Relaxed structures: Sr4Al2Ge2AsP

In Sr4Al2Ge2AsP, every Sr atom was replaced by Ca, Ba or Eu. Each began in the structure of Sr4Al2Ge2AsP, and the atoms and the lattice relaxed within its symmetry.

Sr4Al2Ge2AsP (Pm), relaxed in LAK (VASP):
{"group": "Pm", "cell": {"a": 7.653, "b": 4.314, "c": 9.581, "beta": 107.96}, "sites": [["Al", "1a", 0.4973, 0, 0.2646], ["Al", "1b", 0.4942, 0.5, 0.7335], ["As", "1b", 0.8207, 0.5, 0.8223], ["Ge", "1a", 0.3064, 0, 0.6961], ["Ge", "1b", 0.6857, 0.5, 0.2985], ["P", "1a", 0.1839, 0, 0.1801], ["Sr", "1a", 0.7751, 0, 0.0397], ["Sr", "1a", 0.8233, 0, 0.596], ["Sr", "1b", 0.1795, 0.5, 0.3983], ["Sr", "1b", 0.2338, 0.5, 0.9708]]}

Ca4Al2Ge2AsP (Pm), relaxed in PBEsol (VASP):
{"group": "Pm", "cell": {"a": 6.559, "b": 4.227, "c": 8.557, "beta": 94.07}, "sites": [["Al", "1a", 0.476, 0, 0.364], ["Al", "1b", 0.5157, 0.5, 0.6279], ["As", "1b", 0.765, 0.5, 0.8658], ["Ca", "1a", 0.7669, 0, 0.0941], ["Ca", "1a", 0.8513, 0, 0.6458], ["Ca", "1b", 0.1453, 0.5, 0.3503], ["Ca", "1b", 0.2538, 0.5, 0.9175], ["Ge", "1a", 0.2959, 0, 0.6236], ["Ge", "1b", 0.6991, 0.5, 0.3715], ["P", "1a", 0.2311, 0, 0.1396]]}

Ba4Al2Ge2AsP (Pm), relaxed in PBEsol (VASP) (doubtful: two programs disagree under PBEsol):
{"group": "Pm", "cell": {"a": 7.995, "b": 4.369, "c": 9.571, "beta": 105.78}, "sites": [["Al", "1a", 0.4668, 0, 0.2607], ["Al", "1b", 0.5265, 0.5, 0.7379], ["As", "1b", 0.8351, 0.5, 0.8261], ["Ba", "1a", 0.7735, 0, 0.0532], ["Ba", "1a", 0.7989, 0, 0.5807], ["Ba", "1b", 0.2012, 0.5, 0.4139], ["Ba", "1b", 0.2344, 0.5, 0.9558], ["Ge", "1a", 0.3555, 0, 0.6998], ["Ge", "1b", 0.6383, 0.5, 0.2959], ["P", "1a", 0.17, 0, 0.1762]]}

Ba4Al2Ge2AsP (Pm), relaxed in LAK (VASP):
{"group": "Pm", "cell": {"a": 7.998, "b": 4.449, "c": 10.197, "beta": 107.76}, "sites": [["Al", "1a", 0.4862, 0, 0.26], ["Al", "1b", 0.5049, 0.5, 0.7379], ["As", "1b", 0.8187, 0.5, 0.8237], ["Ba", "1a", 0.7742, 0, 0.0456], ["Ba", "1a", 0.8082, 0, 0.591], ["Ba", "1b", 0.1963, 0.5, 0.4037], ["Ba", "1b", 0.2341, 0.5, 0.9641], ["Ge", "1a", 0.3295, 0, 0.6986], ["Ge", "1b", 0.6623, 0.5, 0.2968], ["P", "1a", 0.1856, 0, 0.1786]]}

Ca4Al2Ge2AsP (Pm), held on the lattice of Sr4Al2Ge2AsP, relaxed in r2SCAN (VASP):
{"group": "Pm", "cell": {"a": 7.612, "b": 4.271, "c": 9.443, "beta": 107.31}, "sites": [["Al", "1a", 0.5112, 0, 0.2648], ["Al", "1b", 0.48, 0.5, 0.732], ["As", "1b", 0.8136, 0.5, 0.8228], ["Ca", "1a", 0.7936, 0, 0.0399], ["Ca", "1a", 0.8327, 0, 0.6073], ["Ca", "1b", 0.1709, 0.5, 0.3888], ["Ca", "1b", 0.2156, 0.5, 0.9724], ["Ge", "1a", 0.2905, 0, 0.69], ["Ge", "1b", 0.7014, 0.5, 0.3016], ["P", "1a", 0.1905, 0, 0.1804]]}

Ca4Al2Ge2AsP (Pm), held on the lattice of Sr4Al2Ge2AsP, relaxed in PBEsol (VASP):
{"group": "Pm", "cell": {"a": 7.528, "b": 4.254, "c": 9.187, "beta": 106.41}, "sites": [["Al", "1a", 0.5038, 0, 0.2706], ["Al", "1b", 0.4875, 0.5, 0.7266], ["As", "1b", 0.8224, 0.5, 0.8252], ["Ca", "1a", 0.7891, 0, 0.0412], ["Ca", "1a", 0.8309, 0, 0.6046], ["Ca", "1b", 0.1717, 0.5, 0.3904], ["Ca", "1b", 0.221, 0.5, 0.9721], ["Ge", "1a", 0.2947, 0, 0.6858], ["Ge", "1b", 0.697, 0.5, 0.3056], ["P", "1a", 0.1819, 0, 0.1779]]}
